Relaxed structures: Ca2Pd6Si

In Ca2Pd6Si, one Si atom in 4 was replaced by Ge, Sn or Pb. All runs used one cell of 36 atoms, in which the atoms and the lattice relaxed.

Ca2Pd6Si (R-3m), relaxed in r2SCAN:
{"group": "R-3m", "cell": {"a": 5.814, "c": 16.115}, "sites": [["Ca", "6c", 0, 0, 0.2646], ["Pd", "18h", 0.009, 0.5045, 0.2357], ["Si", "3a", 0, 0, 0]]}

Ca2Pd6Si (R-3m), relaxed in HSE06:
{"group": "R-3m", "cell": {"a": 5.961, "c": 15.388}, "sites": [["Ca", "6c", 0, 0, 0.2552], ["Pd", "18h", 0.0169, 0.5084, 0.2409], ["Si", "3a", 0, 0, 0]]}

Ca2Pd6Si (R-3m), relaxed in HSE12:
{"group": "R-3m", "cell": {"a": 5.952, "c": 15.396}, "sites": [["Ca", "6c", 0, 0, 0.2553], ["Pd", "18h", 0.0162, 0.5081, 0.241], ["Si", "3a", 0, 0, 0]]}

Ge substituting for Si in Ca2Pd6Si (R-3m), 1 in 4, relaxed in r2SCAN:
{"group": "R-3m", "cell": {"a": 11.572, "c": 16.38}, "sites": [["Ca", "6c", 0, 0, 0.268], ["Ca", "18h", 0.0007, 0.5004, 0.7329], ["Ge", "3a", 0, 0, 0], ["Pd", "18h", 0.0816, 0.1631, 0.4321], ["Pd", "18h", 0.0864, 0.1728, 0.8978], ["Pd", "36i", 0.0032, 0.2524, 0.7646], ["Si", "9e", 0, 0.5, 0]]}

Ge substituting for Si in Ca2Pd6Si (R-3m), 1 in 4, relaxed in PBEsol:
{"group": "R-3m", "cell": {"a": 11.529, "c": 16.148}, "sites": [["Ca", "6c", 0, 0, 0.2668], ["Ca", "18h", 0.0008, 0.5004, 0.7343], ["Ge", "3a", 0, 0, 0], ["Pd", "18h", 0.0812, 0.1624, 0.4318], ["Pd", "18h", 0.0866, 0.1732, 0.898], ["Pd", "36i", 0.004, 0.253, 0.7642], ["Si", "9e", 0, 0.5, 0]]}

Ge substituting for Si in Ca2Pd6Si (R-3m), 1 in 4, relaxed in HSE06:
{"group": "R-3m", "cell": {"a": 11.806, "c": 15.85}, "sites": [["Ca", "6c", 0, 0, 0.2602], ["Ca", "18h", 0.0009, 0.5004, 0.7406], ["Ge", "3a", 0, 0, 0], ["Pd", "18h", 0.0804, 0.1607, 0.4283], ["Pd", "18h", 0.0881, 0.1762, 0.9015], ["Pd", "36i", 0.0055, 0.2535, 0.7607], ["Si", "9e", 0, 0.5, 0]]}

Ge substituting for Si in Ca2Pd6Si (R-3m), 1 in 4, relaxed in HSE12:
{"group": "R-3m", "cell": {"a": 11.811, "c": 15.795}, "sites": [["Ca", "6c", 0, 0, 0.2593], ["Ca", "18h", 0.0009, 0.5004, 0.7414], ["Ge", "3a", 0, 0, 0], ["Pd", "18h", 0.0803, 0.1606, 0.4278], ["Pd", "18h", 0.0882, 0.1765, 0.902], ["Pd", "36i", 0.0057, 0.2535, 0.7602], ["Si", "9e", 0, 0.5, 0]]}

Sn substituting for Si in Ca2Pd6Si (R-3m), 1 in 4, relaxed in r2SCAN:
{"group": "R-3m", "cell": {"a": 11.566, "c": 16.713}, "sites": [["Ca", "6c", 0, 0, 0.2706], ["Ca", "18h", 0.0008, 0.5004, 0.7323], ["Pd", "18h", 0.0817, 0.1635, 0.4328], ["Pd", "18h", 0.0891, 0.1781, 0.8911], ["Pd", "36i", 0.0013, 0.2531, 0.7635], ["Si", "9e", 0, 0.5, 0], ["Sn", "3a", 0, 0, 0]]}

Sn substituting for Si in Ca2Pd6Si (R-3m), 1 in 4, relaxed in PBEsol:
{"group": "R-3m", "cell": {"a": 11.491, "c": 16.561}, "sites": [["Ca", "6c", 0, 0, 0.2706], ["Ca", "18h", 0.0012, 0.5006, 0.7327], ["Pd", "18h", 0.0816, 0.1632, 0.433], ["Pd", "18h", 0.0886, 0.1773, 0.8904], ["Pd", "36i", 0.002, 0.2538, 0.7635], ["Si", "9e", 0, 0.5, 0], ["Sn", "3a", 0, 0, 0]]}

Sn substituting for Si in Ca2Pd6Si (R-3m), 1 in 4, relaxed in HSE06:
{"group": "R-3m", "cell": {"a": 11.759, "c": 16.299}, "sites": [["Ca", "6c", 0, 0, 0.2646], ["Ca", "18h", 0.0013, 0.5006, 0.7382], ["Pd", "18h", 0.0811, 0.1621, 0.4299], ["Pd", "18h", 0.0909, 0.1817, 0.8935], ["Pd", "36i", 0.0026, 0.2535, 0.7606], ["Si", "9e", 0, 0.5, 0], ["Sn", "3a", 0, 0, 0]]}

Sn substituting for Si in Ca2Pd6Si (R-3m), 1 in 4, relaxed in HSE12:
{"group": "R-3m", "cell": {"a": 11.768, "c": 16.238}, "sites": [["Ca", "6c", 0, 0, 0.2636], ["Ca", "18h", 0.0013, 0.5007, 0.7392], ["Pd", "18h", 0.081, 0.162, 0.4294], ["Pd", "18h", 0.091, 0.1821, 0.8939], ["Pd", "36i", 0.0028, 0.2535, 0.76], ["Si", "9e", 0, 0.5, 0], ["Sn", "3a", 0, 0, 0]]}

Pb substituting for Si in Ca2Pd6Si (R-3m), 1 in 4, relaxed in r2SCAN:
36
Lattice="0 -6.6863 -5.6017 -5.7902 3.3431 -5.6017 5.7908 3.3435 -5.6022" pbc="T T T"
Pd -1.579 -0.907 -14.94
Pd 1.57 -0.908 -14.941
Pd -0.005 1.818 -14.944
Ca -0.004 0.001 -12.251
Ca -2.902 -1.674 -10.093
Ca 2.893 -1.673 -10.092
Ca -0.005 3.347 -10.093
Pd -1.473 -4.154 -9.584
Pd 1.464 -4.154 -9.583
Pd -4.336 0.804 -9.588
Pd 4.326 0.804 -9.587
Pd 2.858 3.349 -9.584
Pd -2.868 3.351 -9.584
Pd -0.004 -1.638 -9.535
Pd -1.423 0.819 -9.536
Pd 1.415 0.82 -9.536
Pd -1.424 -0.819 -7.28
Pd 1.414 -0.819 -7.278
Pd -0.005 1.639 -7.28
Pd -2.868 -3.348 -7.22
Pd 2.858 -3.348 -7.219
Pd -4.335 -0.806 -7.223
Pd 4.327 -0.805 -7.223
Pd -1.472 4.153 -7.221
Pd 1.463 4.155 -7.22
Ca -0.005 -3.346 -6.715
Ca -2.903 1.673 -6.716
Ca 2.893 1.673 -6.715
Si -2.898 -1.668 -5.603
Si 2.889 -1.667 -5.603
Si -0.004 3.339 -5.603
Pb 5.785 3.34 -5.603
Ca -0.005 0 -4.558
Pd -0.004 -1.819 -1.868
Pd -1.58 0.91 -1.864
Pd 1.57 0.909 -1.863

Pb substituting for Si in Ca2Pd6Si (R-3m), 1 in 4, relaxed in PBEsol:
36
Lattice="0.0002 -6.638 -5.5556 -5.7478 3.3197 -5.5563 5.7481 3.3196 -5.5568" pbc="T T T"
Pd -1.553 -0.893 -14.802
Pd 1.544 -0.893 -14.803
Pd -0.005 1.79 -14.806
Ca -0.004 0.001 -12.146
Ca -2.886 -1.663 -10.006
Ca 2.876 -1.664 -10.006
Ca -0.005 3.328 -10.007
Pd -1.472 -4.12 -9.506
Pd 1.463 -4.121 -9.505
Pd -0.005 -1.625 -9.455
Pd -4.307 0.79 -9.508
Pd -1.412 0.813 -9.454
Pd 1.403 0.814 -9.455
Pd 4.297 0.79 -9.508
Pd -2.84 3.333 -9.505
Pd 2.83 3.333 -9.506
Pd -2.84 -3.333 -7.159
Pd 2.831 -3.333 -7.158
Pd -4.309 -0.789 -7.162
Pd -1.411 -0.812 -7.227
Pd 1.403 -0.811 -7.228
Pd 4.299 -0.789 -7.163
Pd -0.005 1.626 -7.228
Pd -1.473 4.123 -7.16
Pd 1.464 4.124 -7.161
Ca -0.005 -3.325 -6.663
Ca -2.884 1.663 -6.663
Ca 2.875 1.663 -6.663
Si -2.875 -1.655 -5.559
Si 2.866 -1.655 -5.559
Si -0.004 3.314 -5.559
Pb 5.742 3.317 -5.556
Ca -0.005 0 -4.529
Pd -0.005 -1.787 -1.868
Pd -1.551 0.894 -1.865
Pd 1.542 0.894 -1.864
